Relaxed structures: MnSbSe2I

Biaxial strain was applied to MnSbSe2I in the (001) plane. Positive strain is tensile. The atoms and the rest of the lattice relaxed, so that the only stress is the imposed one.

MnSbSe2I (C2/m), spin-polarized, relaxed in PBE (VASP):
{"group": "C2/m", "cell": {"a": 13.494, "b": 4.061, "c": 10.22, "beta": 91.86}, "sites": [["I", "4i", 0.1335, 0.5, 0.9274], ["Mn", "2a", 0, 0, 0], ["Mn", "2c", 0, 0, 0.5], ["Sb", "4i", 0.2059, 0.5, 0.3184], ["Se", "4i", 0.072, 0, 0.2606], ["Se", "4i", 0.1366, 0.5, 0.557]]}

MnSbSe2I (C2/m), +1.5% biaxial strain in the (001) plane, spin-polarized, relaxed in PBE (VASP):
{"group": "C2/m", "cell": {"a": 13.694, "b": 4.122, "c": 10.111, "beta": 92.66}, "sites": [["I", "4i", 0.1319, 0.5, 0.9313], ["Mn", "2a", 0, 0, 0], ["Mn", "2c", 0, 0, 0.5], ["Sb", "4i", 0.2038, 0.5, 0.319], ["Se", "4i", 0.072, 0, 0.2621], ["Se", "4i", 0.1377, 0.5, 0.5596]]}

MnSbSe2I (C2/m), +3% biaxial strain in the (001) plane, spin-polarized, relaxed in PBE (VASP):
{"group": "C2/m", "cell": {"a": 13.895, "b": 4.183, "c": 10.018, "beta": 93.57}, "sites": [["I", "4i", 0.1304, 0.5, 0.9357], ["Mn", "2a", 0, 0, 0], ["Mn", "2c", 0, 0, 0.5], ["Sb", "4i", 0.2014, 0.5, 0.3199], ["Se", "4i", 0.0718, 0, 0.2638], ["Se", "4i", 0.139, 0.5, 0.5625]]}

MnSbSe2I (C2/m), +4.5% biaxial strain in the (001) plane, spin-polarized, relaxed in PBE (VASP):
{"group": "C2/m", "cell": {"a": 14.094, "b": 4.244, "c": 9.945, "beta": 94.62}, "sites": [["I", "4i", 0.1288, 0.5, 0.9407], ["Mn", "2a", 0, 0, 0], ["Mn", "2c", 0, 0, 0.5], ["Sb", "4i", 0.1988, 0.5, 0.3214], ["Se", "4i", 0.0712, 0, 0.2659], ["Se", "4i", 0.1405, 0.5, 0.5657]]}

MnSbSe2I (C2/m), +4.5% biaxial strain in the (001) plane, other dimensions held, spin-polarized, relaxed in PBE (VASP):
{"group": "C2/m", "cell": {"a": 14.099, "b": 4.244, "c": 10.223, "beta": 91.93}, "sites": [["I", "4i", 0.1271, 0.5, 0.934], ["Mn", "2a", 0, 0, 0], ["Mn", "2c", 0, 0, 0.5], ["Sb", "4i", 0.1997, 0.5, 0.3251], ["Se", "4i", 0.075, 0, 0.2666], ["Se", "4i", 0.1365, 0.5, 0.5624]]}
